Computed properties of Cs3KPb4O6 (R3)

This crystal was derived from K2Pb2O3 (I213) by replacing 75% of the K by Cs in an ordered pattern.

We optimised the atoms and lattice with plane-wave r2SCAN in our DFT code, keeping the symmetry. We then ran G0W0@r2SCAN (VASP) on the result. For comparison we relaxed it with PBEsol (our DFT code).

Computing times, on virtual CPUs of a shared AMD EPYC server
Method | k-points | One run
r2SCAN (our DFT code) | 4×4×4 | 73 s on 1 CPU
PBEsol (our DFT code) | 4×4×4 | 33 s on 1 CPU
r2SCAN+rVV10 (our DFT code) | 4×4×4 | 38 s on 1 CPU
DSH+SOC (our DFT code) | 3×3×3 | 4.4 min on 8 CPUs
HSE06 (our DFT code) | 2×2×2 | 60 s on 1 CPU
G0W0@r2SCAN (VASP) | 2×2×2 | not given
evGW0@PBEsol (VASP) | 2×2×2 | not given
One run is the wall time to compute the 14-atom cell from scratch, at fixed geometry with those k-points, plus any analysis of its bands, orbitals and charges, which differs between methods. One run of DSH+SOC (our DFT code) leaves out the run for its permittivity. Semilocal runs correct the energies, forces and stresses of HSE06 (our DFT code) for a coarse k-mesh, and a single run's time leaves them out.

The G0W0@r2SCAN gap is rough, as its basis and k-mesh aren't fully converged. Spin-orbit coupling is left out of the properties listed below, though the crystal holds Pb.

The crystal is trigonal (R3). Its primitive cell in extended XYZ format, in Å:
14
Lattice="-4.5174 4.5174 4.5174 4.5005 -4.5005 4.4835 4.5005 4.4835 -4.5005" pbc="T T T"
O 4.538 2.239 0.062
O 4.426 -2.285 4.353
O 2.244 0.071 4.454
O -2.233 4.379 4.583
O 4.43 4.446 -2.253
O 0.122 4.575 2.224
K 2.017 -2.017 2.475
Cs 2.2 2.192 2.17
Cs -2.209 6.679 2.309
Cs -2.178 2.301 2.2
Pb 0.074 -0.074 4.418
Pb 0.106 0.05 0.079
Pb -0.067 4.588 4.403
Pb 4.413 -0.106 4.542

Band gap (eV): r2SCAN gives 2.12, G0W0@r2SCAN gives 2.78, PBEsol gives 1.66
Formation energy (eV/atom): r2SCAN gives −1.394, PBEsol gives −1.261
Volume per atom (Å³): r2SCAN gives 26.04, PBEsol gives 25.35
Mean static permittivity: r2SCAN gives 9.5, PBEsol gives 10.7

In r2SCAN the gap is direct; the valence edge is mainly O p and Pb p; the conduction edge is mainly Pb p. The self-consistent evGW0@PBEsol in the program VASP gives a band gap of 2.75 eV.

At 0 K, r2SCAN finds no imaginary vibration at the zone centre. Its r2SCAN energy of mixing from K2Pb2O3 and Cs2Pb2O3 in the I213 structure is +11 meV/atom.